Monoclinic SrCoPt3As6 from first principles

The starting structure is that of SrPt4As6 (C2/c), with the Pt on one of its sites replaced by Co.

VASP relaxed the atoms and the lattice in PBE, with PBE PAW potentials (Co, As, Sr_sv, Pt), a 520 eV cutoff, Gaussian smearing of 0.1 eV and 5×5×2 k-points along the computed cell's own vectors. The spins are collinear and spin–orbit coupling is left out, so no moment has an orbital part. An atom's moment is the part within a sphere round it, so the atoms' moments needn't add up to the cell's.

Computing times, on virtual CPUs of a shared Intel Xeon server
Method | k-points | Work | Runs | Total CPU time
PBE (VASP) | 5×5×2 | 1 cell of 22 atoms, relaxed | 4 | 2.8 h
A total includes any relaxation, mostly from another method's geometry, and further runs for band edges, spin states, other properties or references, whose cells and meshes can differ.

The PBE formation energy is against the pure elements, each relaxed by the same method, and has no fitted corrections. In a test on known compounds, such values lay typically 0.05 eV per atom from measured enthalpies, and over 0.18 in one case of ten. It doesn't show whether the crystal is stable against other compounds.

The crystal is monoclinic, C2/c (No. 15), with a = 8.568 Å, b = 8.314 Å, c = 11.926 Å, β = 90.9°. These and the sites are of the conventional cell, and the computed one has 22 atoms.

Element | Site | Position | Spin moment in PBE (μB)
Co | 4a | 0, 0, 0 | 0.00
As | 8f | 0.1127, 0.0182, 0.6832 | 0.00
As | 8f | 0.2412, 0.1221, 0.4457 | 0.00
As | 8f | 0.3762, 0.2578, 0.0515 | 0.00
Sr | 4e | 0, 0.3854, 1/4 | 0.00
Pt | 8f | 0.2978, 0.2023, 0.2487 | 0.00
Pt | 4b | 0, 1/2, 0 | 0.00

Net spin moment of the 22-atom cell: PBE gives 0.00 μB
Formation energy: PBE gives −0.577 eV/atom
Volume: PBE gives 19.31 Å³ per atom

In PBE the state given has no atom with a moment of 0.1 μB or more, and no gap or one of under 0.1 eV. Its spins started with sizes of 2.5 μB on Co. The crystal was first relaxed from a start with parallel spins, and one other pattern of signs was then tried at that geometry. That ended with much the same moments as the first. An order that wasn't tried may lie lower. The relaxation kept the symmetry of the atoms and their starting spins. Any distortions of under 0.02 Å were then averaged out.